Relaxed structures: ZrSiS

Films of ZrSiS with (100) faces were cut to different thicknesses. Each has the bulk's composition, and bare surfaces. The in-plane lattice was held at the bulk's, and all atoms relaxed.

The (100) surface of ZrSiS (P4/nmm), 3.5 Å film, relaxed in r2SCAN (VASP):
6
Lattice="3.5493 0 0 0 8.1429 0 0 0 14.7581" pbc="T T F"
S 0 3.791 5.855
Si 1.775 7.614 6.874
Zr 1.775 2.511 7.206
Zr 0 5.632 7.552
Si 0 0.529 7.884
S 1.775 4.352 8.903

The (100) surface of ZrSiS (P4/nmm), 3.5 Å film, relaxed in PBEsol (VASP):
6
Lattice="3.5163 0 0 0 8.0542 0 0 0 14.7581" pbc="T T F"
S 0 3.739 5.846
Si 1.758 7.52 6.866
Zr 1.758 2.507 7.217
Zr 0 5.547 7.541
Si 0 0.534 7.892
S 1.758 4.316 8.912

The (100) surface of ZrSiS (P4/nmm), 5.3 Å film, relaxed in r2SCAN (VASP):
9
Lattice="3.5493 0 0 0 8.1429 0 0 0 16.5162" pbc="T T F"
S 0 3.204 6.459
Si 1.775 8.021 6.522
Zr 0 5.867 6.632
Zr 1.775 2.397 8.258
S 1.775 5.052 8.258
Si 0 8.113 8.258
Zr 0 5.867 9.884
Si 1.775 8.021 9.994
S 0 3.204 10.058

The (100) surface of ZrSiS (P4/nmm), 5.3 Å film, relaxed in PBEsol (VASP):
9
Lattice="3.5163 0 0 0 8.0542 0 0 0 16.5162" pbc="T T F"
S 0 3.162 6.48
Si 1.758 7.95 6.53
Zr 0 5.792 6.631
Zr 1.758 2.36 8.258
S 1.758 5.004 8.258
Si 0 8.034 8.258
Zr 0 5.792 9.885
S 0 3.162 10.036
Si 1.758 7.95 9.986

The (100) surface of ZrSiS (P4/nmm), 7.0 Å film, relaxed in r2SCAN (VASP):
12
Lattice="3.5493 0 0 0 8.1429 0 0 0 18.2743" pbc="T T F"
S 0 3.266 6.238
Si 1.775 7.926 6.485
Zr 0 5.791 6.86
Zr 1.775 2.303 7.92
Si 0 0.029 8.129
S 1.775 5.102 8.513
S 0 3.041 9.761
Si 1.775 8.113 10.145
Zr 0 5.84 10.354
Zr 1.775 2.352 11.415
Si 0 0.217 11.789
S 1.775 4.877 12.037

The (100) surface of ZrSiS (P4/nmm), 7.0 Å film, relaxed in PBEsol (VASP):
12
Lattice="3.5163 0 0 0 8.0542 0 0 0 18.2743" pbc="T T F"
S 0 3.201 6.26
Si 1.758 7.842 6.501
Zr 0 5.705 6.858
Zr 1.758 2.286 7.957
Si 0 0.02 8.167
S 1.758 5.027 8.509
S 0 3.028 9.766
Si 1.758 8.035 10.107
Zr 0 5.768 10.317
Zr 1.758 2.35 11.416
Si 0 0.212 11.773
S 1.758 4.854 12.014

The (100) surface of ZrSiS (P4/nmm), 8.8 Å film, relaxed in r2SCAN (VASP):
15
Lattice="3.5493 0 0 0 8.1429 0 0 0 20.0324" pbc="T T F"
S 0 3.219 6.375
Si 1.775 7.974 6.451
Zr 0 5.831 6.698
Si 0 0.024 8.15
Zr 1.775 2.297 8.113
S 1.775 5.043 8.345
Si 1.775 0.076 10.016
S 0 3.05 10.016
Zr 0 5.989 10.016
S 1.775 5.043 11.687
Si 0 0.024 11.883
Zr 1.775 2.297 11.92
Zr 0 5.831 13.334
Si 1.775 7.974 13.582
S 0 3.219 13.657

The (100) surface of ZrSiS (P4/nmm), 8.8 Å film, relaxed in PBEsol (VASP):
15
Lattice="3.5163 0 0 0 8.0542 0 0 0 20.0324" pbc="T T F"
S 0 3.169 6.41
Si 1.758 7.903 6.463
Zr 0 5.761 6.709
Zr 1.758 2.28 8.145
Si 0 0.025 8.173
S 1.758 4.978 8.353
Si 1.758 0.081 10.016
S 0 3.039 10.016
Zr 0 5.907 10.016
S 1.758 4.978 11.679
Si 0 0.025 11.86
Zr 1.758 2.28 11.887
Zr 0 5.761 13.323
S 0 3.169 13.622
Si 1.758 7.903 13.569
